Relaxed structures: MgHfIrIn

In MgHfIrIn, a fraction x of the In atoms was replaced by Ga. Every composition used one cell of 12 atoms with 3 of these sites, and the atoms and the lattice relaxed.

MgHfIrIn (started in F-43m), relaxed in r2SCAN+rVV10:
{"group": "I-4m2", "cell": {"a": 4.627, "c": 6.542}, "sites": [["Hf", "2c", 0, 0.5, 0.25], ["In", "2d", 0, 0.5, 0.75], ["Ir", "2b", 0, 0, 0.5], ["Mg", "2a", 0, 0, 0]]}

Mg3Hf3Ir3In2Ga (Imm2), relaxed in PBEsol:
{"group": "Imm2", "cell": {"a": 4.575, "b": 13.717, "c": 6.484}, "sites": [["Ga", "2b", 0, 0.5, 0.2509], ["Hf", "2b", 0, 0.5, 0.7462], ["Hf", "4d", 0, 0.1687, 0.7513], ["In", "4d", 0, 0.1652, 0.2503], ["Ir", "2a", 0, 0, 0.5147], ["Ir", "4d", 0, 0.338, 0.4918], ["Mg", "2a", 0, 0, 0.983], ["Mg", "4d", 0, 0.3391, 0.0092]]}

Mg3Hf3Ir3In2Ga (Imm2), relaxed in r2SCAN:
{"group": "Imm2", "cell": {"a": 4.597, "b": 13.781, "c": 6.513}, "sites": [["Ga", "2b", 0, 0.5, 0.2511], ["Hf", "2b", 0, 0.5, 0.7458], ["Hf", "4d", 0, 0.1687, 0.7514], ["In", "4d", 0, 0.1652, 0.2503], ["Ir", "2a", 0, 0, 0.5146], ["Ir", "4d", 0, 0.338, 0.4918], ["Mg", "2a", 0, 0, 0.9823], ["Mg", "4d", 0, 0.3395, 0.0095]]}

Mg3Hf3Ir3In2Ga (Imm2), relaxed in r2SCAN+rVV10:
{"group": "Imm2", "cell": {"a": 4.581, "b": 13.736, "c": 6.492}, "sites": [["Ga", "2b", 0, 0.5, 0.749], ["Hf", "2b", 0, 0.5, 0.2539], ["Hf", "4d", 0, 0.1687, 0.2487], ["In", "4d", 0, 0.1652, 0.7498], ["Ir", "2a", 0, 0, 0.4857], ["Ir", "4d", 0, 0.3378, 0.508], ["Mg", "2a", 0, 0, 0.0173], ["Mg", "4d", 0, 0.3393, 0.9907]]}

Mg3Hf3Ir3InGa2 (Imm2), relaxed in PBEsol:
{"group": "Imm2", "cell": {"a": 4.531, "b": 13.588, "c": 6.421}, "sites": [["Ga", "4d", 0, 0.1681, 0.25], ["Hf", "2b", 0, 0.5, 0.7511], ["Hf", "4d", 0, 0.1653, 0.7492], ["In", "2b", 0, 0.5, 0.2508], ["Ir", "2a", 0, 0, 0.4864], ["Ir", "4d", 0, 0.3292, 0.5064], ["Mg", "2a", 0, 0, 0.0147], ["Mg", "4d", 0, 0.3296, 0.9929]]}

Mg3Hf3Ir3InGa2 (Imm2), relaxed in r2SCAN:
{"group": "Imm2", "cell": {"a": 4.55, "b": 13.646, "c": 6.447}, "sites": [["Ga", "4d", 0, 0.1681, 0.2501], ["Hf", "2b", 0, 0.5, 0.7513], ["Hf", "4d", 0, 0.1654, 0.7491], ["In", "2b", 0, 0.5, 0.2508], ["Ir", "2a", 0, 0, 0.4865], ["Ir", "4d", 0, 0.3293, 0.5063], ["Mg", "2a", 0, 0, 0.0152], ["Mg", "4d", 0, 0.3294, 0.9927]]}

MgHfIrGa (started in F-43m), relaxed in r2SCAN+rVV10:
{"group": "I-4m2", "cell": {"a": 4.492, "c": 6.351}, "sites": [["Ga", "2d", 0, 0.5, 0.75], ["Hf", "2c", 0, 0.5, 0.25], ["Ir", "2b", 0, 0, 0.5], ["Mg", "2a", 0, 0, 0]]}
